Relaxed structures: HfZr2TiO8

In HfZr2TiO8, a fraction x of the O atoms was replaced by S. Every composition used one cell of 12 atoms with 8 of these sites, and the atoms and the lattice relaxed.

HfZr2TiO8 (C222), relaxed in HSE06 (VASP):
{"group": "C222", "cell": {"a": 5.554, "b": 10.407, "c": 5.561}, "sites": [["Hf", "2a", 0, 0, 0], ["O", "4g", 0, 0.1992, 0], ["O", "4h", 0, 0.3066, 0.5], ["O", "8l", 0.2437, 0.458, 0.7419], ["Ti", "2c", 0, 0.5, 0.5], ["Zr", "4k", 0.25, 0.25, 0.7453]]}

HfZr2TiO8 (C222), relaxed in rMS-RPBEl (VASP):
{"group": "C222", "cell": {"a": 5.605, "b": 10.497, "c": 5.609}, "sites": [["Hf", "2a", 0, 0, 0], ["O", "4g", 0, 0.1991, 0], ["O", "4h", 0, 0.3061, 0.5], ["O", "8l", 0.2445, 0.4581, 0.7428], ["Ti", "2c", 0, 0.5, 0.5], ["Zr", "4k", 0.25, 0.25, 0.7457]]}

HfZr2TiS2O6 (C2), unstable to distortion according to a learned potential, relaxed in PBEsol (Quantum ESPRESSO):
{"group": "C2", "cell": {"a": 6.294, "b": 10.211, "c": 6.263, "beta": 103.22}, "sites": [["Hf", "2a", 0, 0.0038, 0], ["O", "2a", 0, 0.7984, 0], ["O", "2b", 0, 0.2906, 0.5], ["O", "4c", 0.2132, 0.0427, 0.7964], ["O", "4c", 0.2434, 0.459, 0.7318], ["S", "2a", 0, 0.2585, 0], ["S", "2b", 0, 0.7077, 0.5], ["Ti", "2b", 0, 0.4766, 0.5], ["Zr", "4c", 0.2492, 0.7305, 0.242]]}

HfZr2TiS2O6 (C2), unstable to distortion according to a learned potential, relaxed in r2SCAN (VASP):
{"group": "C2", "cell": {"a": 6.323, "b": 10.283, "c": 6.291, "beta": 103.55}, "sites": [["Hf", "2a", 0, 0.0035, 0], ["O", "2a", 0, 0.7997, 0], ["O", "2b", 0, 0.2911, 0.5], ["O", "4c", 0.2114, 0.0435, 0.7983], ["O", "4c", 0.2438, 0.4589, 0.7324], ["S", "2a", 0, 0.2571, 0], ["S", "2b", 0, 0.7062, 0.5], ["Ti", "2b", 0, 0.4768, 0.5], ["Zr", "4c", 0.2498, 0.7303, 0.2412]]}

HfZr2TiS2O6 (C2), unstable to distortion according to a learned potential, relaxed in rMS-RPBEl (VASP):
{"group": "C2", "cell": {"a": 6.38, "b": 10.427, "c": 6.346, "beta": 103.97}, "sites": [["Hf", "2a", 0, 0.0044, 0], ["O", "2a", 0, 0.8006, 0], ["O", "2b", 0, 0.2906, 0.5], ["O", "4c", 0.2091, 0.0467, 0.8022], ["O", "4c", 0.2443, 0.4585, 0.7324], ["S", "2a", 0, 0.2562, 0], ["S", "2b", 0, 0.7022, 0.5], ["Ti", "2b", 0, 0.4755, 0.5], ["Zr", "4c", 0.2497, 0.23, 0.7606]]}

HfZr2TiS4O4 (C2), unstable to distortion according to a learned potential, relaxed in HSE06 (VASP) (doubtful: two programs disagree under PBEsol):
{"group": "C2", "cell": {"a": 7.131, "b": 11.753, "c": 5.22, "beta": 96.9}, "sites": [["Hf", "2a", 0, 0.9846, 0], ["O", "2a", 0, 0.8009, 0], ["O", "2b", 0, 0.2604, 0.5], ["O", "4c", 0.1803, 0.0929, 0.9045], ["S", "2a", 0, 0.3672, 0], ["S", "2b", 0, 0.6405, 0.5], ["S", "4c", 0.1852, 0.9383, 0.4281], ["Ti", "2b", 0, 0.417, 0.5], ["Zr", "4c", 0.2343, 0.7334, 0.2305]]}

HfZr2TiS4O4 (C2), unstable to distortion according to a learned potential, relaxed in PBEsol (Quantum ESPRESSO) (doubtful: two programs disagree under PBEsol):
{"group": "C2", "cell": {"a": 7.165, "b": 11.762, "c": 4.997, "beta": 96.25}, "sites": [["Hf", "2a", 0, 0.984, 0], ["O", "2a", 0, 0.8023, 0], ["O", "2b", 0, 0.2546, 0.5], ["O", "4c", 0.1865, 0.0964, 0.9294], ["S", "2a", 0, 0.372, 0], ["S", "2b", 0, 0.6357, 0.5], ["S", "4c", 0.1861, 0.9389, 0.4515], ["Ti", "2b", 0, 0.4151, 0.5], ["Zr", "4c", 0.2349, 0.7329, 0.2344]]}

HfZr2TiS4O4 (C2), unstable to distortion according to a learned potential, relaxed in r2SCAN (VASP) (doubtful: two programs disagree under PBEsol):
{"group": "C2", "cell": {"a": 7.151, "b": 11.764, "c": 5.22, "beta": 97.04}, "sites": [["Hf", "2a", 0, 0.9841, 0], ["O", "2a", 0, 0.8011, 0], ["O", "2b", 0, 0.2585, 0.5], ["O", "4c", 0.1821, 0.0925, 0.9091], ["S", "2a", 0, 0.3675, 0], ["S", "2b", 0, 0.6409, 0.5], ["S", "4c", 0.1848, 0.9396, 0.4295], ["Ti", "2b", 0, 0.418, 0.5], ["Zr", "4c", 0.2356, 0.7329, 0.2319]]}

HfZr2TiS4O4 (C2), unstable to distortion according to a learned potential, relaxed in rMS-RPBEl (VASP):
{"group": "C2", "cell": {"a": 7.162, "b": 11.818, "c": 5.34, "beta": 97.04}, "sites": [["Hf", "2a", 0, 0.9847, 0], ["O", "2a", 0, 0.7998, 0], ["O", "2b", 0, 0.2602, 0.5], ["O", "4c", 0.1796, 0.0923, 0.9018], ["S", "2a", 0, 0.3656, 0], ["S", "2b", 0, 0.6419, 0.5], ["S", "4c", 0.1832, 0.9389, 0.4204], ["Ti", "2b", 0, 0.4186, 0.5], ["Zr", "4c", 0.2348, 0.7334, 0.2306]]}

HfZr2TiS6O2 (C2), unstable to distortion according to a learned potential, relaxed in HSE06 (VASP):
{"group": "C2", "cell": {"a": 6.972, "b": 10.956, "c": 6.962, "beta": 90.51}, "sites": [["Hf", "2a", 0, 0.0167, 0], ["O", "4c", 0.2098, 0.0514, 0.8034], ["S", "2a", 0, 0.2506, 0], ["S", "2a", 0, 0.7859, 0], ["S", "2b", 0, 0.271, 0.5], ["S", "2b", 0, 0.6969, 0.5], ["S", "4c", 0.2479, 0.4752, 0.7246], ["Ti", "2b", 0, 0.4795, 0.5], ["Zr", "4c", 0.2473, 0.7231, 0.241]]}

HfZr2TiS6O2 (C2), unstable to distortion according to a learned potential, relaxed in r2SCAN (VASP):
{"group": "C2", "cell": {"a": 6.99, "b": 10.848, "c": 6.976, "beta": 90.09}, "sites": [["Hf", "2a", 0, 0.014, 0], ["O", "4c", 0.2109, 0.0483, 0.8011], ["S", "2a", 0, 0.2514, 0], ["S", "2a", 0, 0.7814, 0], ["S", "2b", 0, 0.269, 0.5], ["S", "2b", 0, 0.702, 0.5], ["S", "4c", 0.2486, 0.4787, 0.7261], ["Ti", "2b", 0, 0.4812, 0.5], ["Zr", "4c", 0.2476, 0.7235, 0.242]]}

HfZr2TiS6O2 (C2), unstable to distortion according to a learned potential, relaxed in rMS-RPBEl (VASP):
{"group": "C2", "cell": {"a": 7.032, "b": 11.168, "c": 7.016, "beta": 90.93}, "sites": [["Hf", "2a", 0, 0.0179, 0], ["O", "4c", 0.2094, 0.0528, 0.8052], ["S", "2a", 0, 0.2485, 0], ["S", "2a", 0, 0.789, 0], ["S", "2b", 0, 0.2725, 0.5], ["S", "2b", 0, 0.6953, 0.5], ["S", "4c", 0.249, 0.4735, 0.7266], ["Ti", "2b", 0, 0.4805, 0.5], ["Zr", "4c", 0.2475, 0.7219, 0.2402]]}

HfZr2TiS8 (C222), relaxed in HSE06 (VASP):
{"group": "C222", "cell": {"a": 7.04, "b": 11.144, "c": 7.045}, "sites": [["Hf", "2a", 0, 0, 0], ["S", "4g", 0, 0.2236, 0], ["S", "4h", 0, 0.2866, 0.5], ["S", "8l", 0.2466, 0.4774, 0.7449], ["Ti", "2c", 0, 0.5, 0.5], ["Zr", "4k", 0.25, 0.25, 0.7492]]}

HfZr2TiS8 (C222), relaxed in r2SCAN (VASP):
{"group": "C222", "cell": {"a": 7.076, "b": 11.016, "c": 7.08}, "sites": [["Hf", "2a", 0, 0, 0], ["S", "4g", 0, 0.2269, 0], ["S", "4h", 0, 0.2824, 0.5], ["S", "8l", 0.2471, 0.481, 0.7456], ["Ti", "2c", 0, 0.5, 0.5], ["Zr", "4k", 0.25, 0.25, 0.7492]]}

HfZr2TiS8 (C222), relaxed in rMS-RPBEl (VASP):
{"group": "C222", "cell": {"a": 7.096, "b": 11.376, "c": 7.097}, "sites": [["Hf", "2a", 0, 0, 0], ["S", "4g", 0, 0.2205, 0], ["S", "4h", 0, 0.2884, 0.5], ["S", "8l", 0.2472, 0.4747, 0.7457], ["Ti", "2c", 0, 0.5, 0.5], ["Zr", "4k", 0.25, 0.25, 0.7494]]}
